Relaxed structures: YZrHCl

Films of YZrHCl with (11-20) faces were cut to different thicknesses. Each has the bulk's composition, and bare surfaces. Indices refer to the conventional cell of the ordered crystal (R3m). The in-plane lattice was held at the bulk's, and all atoms relaxed.

The (11-20) surface of YZrHCl (R3m), 3.5 Å film, relaxed in PBEsol (GPAW):
8
Lattice="7.5433 -0.0079 0 -1.5971 5.8076 0 0 0 14.7511" pbc="T T F"
H 5.833 0.495 6.222
Y 2.308 1.701 6.517
Cl -0.566 5.034 6.518
Zr 4.316 4.37 6.971
Zr 5.115 1.466 7.781
Cl 0.233 2.13 8.234
Y 1.51 4.605 8.234
H 5.035 3.398 8.529

The (11-20) surface of YZrHCl (R3m), 5.3 Å film, relaxed in PBEsol (GPAW):
12
Lattice="7.5433 -0.0079 0 -1.5971 5.8076 0 0 0 16.5023" pbc="T T F"
H 5.025 0.723 6.261
Cl -0.571 5.112 6.289
Y 2.775 1.504 6.46
Zr 4.342 4.566 6.851
Zr 5.197 1.178 8.251
Cl 0.63 1.925 8.251
H 5.262 3.429 8.251
Y 1.445 4.458 8.251
Zr 4.342 4.566 9.651
Y 2.775 1.504 10.042
H 5.025 0.723 10.242
Cl -0.571 5.112 10.213

The (11-20) surface of YZrHCl (R3m), 7.0 Å film, relaxed in PBEsol (GPAW):
16
Lattice="7.5433 -0.0079 0 -1.5971 5.8076 0 0 0 18.2534" pbc="T T F"
Cl -0.584 5.187 6.269
Y 2.708 1.733 6.465
H 4.444 0.083 6.874
Zr 4.477 4.414 6.965
Cl 0.47 2.194 7.966
Y 1.567 4.691 8.24
Zr 5.191 1.413 8.368
H 5.511 3.485 8.406
H 6.309 0.581 9.848
Zr 4.393 4.317 9.885
Y 2.366 1.787 10.014
Cl -0.329 5.098 10.287
Zr 5.276 1.51 11.288
H 3.646 2.987 11.379
Y 1.91 4.637 11.788
Cl 0.215 2.283 11.984
